Magnetic moments of MgMn5O7F (R3m)

The starting structure is Materials Project mp-2226474.

Method
VASP relaxed the atoms and the lattice in PBE+U, with PBE PAW potentials (O, F, Mg, Mn_pv), a 520 eV cutoff, Gaussian smearing of 0.05 eV, U = 3.9 eV on Mn d and 5×5×5 k-points along the computed cell's own vectors. r2SCAN was run once at that geometry, with no U, from the same starting spins. The spins are collinear and spin–orbit coupling is left out, so no moment has an orbital part. An atom's moment is the part within a sphere round it, so the atoms' moments needn't add up to the cell's. In a test, such moments on V to Ni lay typically 0.2 to 0.4 μB from measured ordered moments. In a test, a search of spin orders like the one below ended with antiparallel spins for three in four known antiferromagnets, and with parallel ones for seven in eight ferromagnets.

Computing times, on virtual CPUs of a shared server
Method | k-points | Work | Runs | Total CPU time
PBE+U (VASP) | 5×5×5 | 1 cell of 14 atoms, relaxed | 8 | 5.1 h
r2SCAN (VASP) | 5×5×5 | 1 cell of 14 atoms, fixed geometry | 1 | 53 min
A total includes any relaxation, mostly from another method's geometry, and further runs for band edges, spin states, other properties or references, whose cells and meshes can differ.

The PBE+U formation energy is against the pure elements, each relaxed by the same method but with no U on Mn. It includes the fitted corrections of Wang et al. (2021) that the Materials Project uses: −0.687 eV for each O, −0.462 eV for each F and −1.668 eV for each Mn. In a test on known compounds, such values lay typically 0.05 eV per atom from measured enthalpies, and over 0.18 in one case of ten. It doesn't show whether the crystal is stable against other compounds.

Structure
The crystal is trigonal, R3m (No. 160, hexagonal axes), with a = 6.150 Å, c = 15.263 Å. These and the sites are of the conventional cell, and the computed one has 14 atoms.

Element | Site | Position | Spin moment in PBE+U (μB) | Spin moment in r2SCAN (μB)
O | 9b | 0.0325, 0.5163, 0.1419 | −0.03 | 0.01
O | 9b | 0.2971, 0.1485, 0.2748 | −0.04 | −0.01
O | 3a | 0, 0, 0.1213 | 0.16 | 0.21
F | 3a | 0, 0, 0.6457 | 0.05 | 0.06
Mg | 3a | 0, 0, 0.7739 | 0.01 | 0.01
Mn | 9b | 0.1611, 0.3222, 0.2044 | 3.86 | 3.74
Mn | 3a | 0, 0, 0.3747 | 4.62 | 4.52
Mn | 3a | 0, 0, 0.9900 | −4.53 | −4.39

Results
Property | Method and value
Net spin moment of the 14-atom cell | PBE+U gives 12.00 μB, r2SCAN gives 12.00 μB
Formation energy | PBE+U gives −2.266 eV/atom
Volume | PBE+U gives 11.90 Å³ per atom

In PBE+U the state given has antiparallel spins that don't cancel, and a gap at the computed k-points. Its spins started with sizes of 5 μB on Mn. The crystal was first relaxed from a start with parallel spins, and two other patterns of signs were then tried at that geometry. The lower lay 5 meV per atom of Mn below the first state, so it was relaxed in its turn and is the one given. The first had parallel spins, with a net moment of 22.00 μB for this cell. So small a difference leaves the true order open. The relaxation kept the symmetry of the atoms and their starting spins. Any distortions of under 0.02 Å were then averaged out.